BaAg2SiSe3S (Cm)

This crystal was derived from BaAg2SiSe4 (I-42m) by replacing 25% of the Se by S in an ordered pattern.

How was it computed?
Structure relaxed by HSE06 in our DFT code. Relaxed separately: r2SCAN (our DFT code) and the machine-learned potential PET-OMat-S+D3(BJ).

Computing times, on virtual CPUs of a shared AMD EPYC server
Method | k-points | One run
HSE06 (our DFT code) | 5×5×5 | 74 s on 4 CPUs
r2SCAN (our DFT code) | 5×5×5 | 2.3 min on 1 CPU
r2SCAN+D3(BJ) (VASP) | 5×5×5 | not given
DSH (VASP) | 3×3×3 | not given
PET-OMat-S+D3(BJ) | n/a | under 1 s on 1 CPU
One run is the wall time to compute the 8-atom cell from scratch, at fixed geometry with those k-points, plus any analysis of its bands, orbitals and charges, which differs between methods. One run of DSH (VASP) leaves out the run for its permittivity.

The formation energy's elemental references include the S8 molecule.

Where are the atoms?
The crystal is monoclinic (Cm). Its primitive cell in fractional coordinates:
a, b, c = 6.507, 6.507, 6.424 Å; α, β, γ = 114.35°, 114.35°, 99.91°
Si 0.5009 0.5009 0.0124
S 0.5314 0.5314 0.3668
Se 0.465 0.8397 0.0039
Se 0.1617 0.1617 0.6284
Se 0.8397 0.465 0.0039
Ag 0.7474 0.2604 0.4974
Ag 0.2604 0.7474 0.4974
Ba 0.9935 0.9935 0.9898

What is known of its stability?
At 0 K, HSE06 finds no imaginary vibration at the zone centre, though PBEsol in our DFT code finds a vibration that is very soft or unstable. Its HSE06 energy of mixing from BaAg2SiSe4 and BaAg2SiS4 in the I-42m structure is +4 meV/atom.

What does the calculation predict?
Property | Method and value
Band gap (eV) | HSE06 gives 1.45, r2SCAN gives 0.91
Formation energy (eV/atom) | HSE06 gives −0.955, r2SCAN gives −0.965, PET-OMat-S+D3(BJ) gives −0.821
Volume per atom (Å³) | HSE06 gives 25.71, r2SCAN gives 25.49, PET-OMat-S+D3(BJ) gives 24.75
Harmonic-mean electron mass (m_e) | r2SCAN gives 0.196

In HSE06 the gap is indirect. PBEsol in our DFT code disagrees on the band gap, giving 0.33 eV. The hybrid DSH in the program VASP disagrees on the band gap, giving 2.02 eV.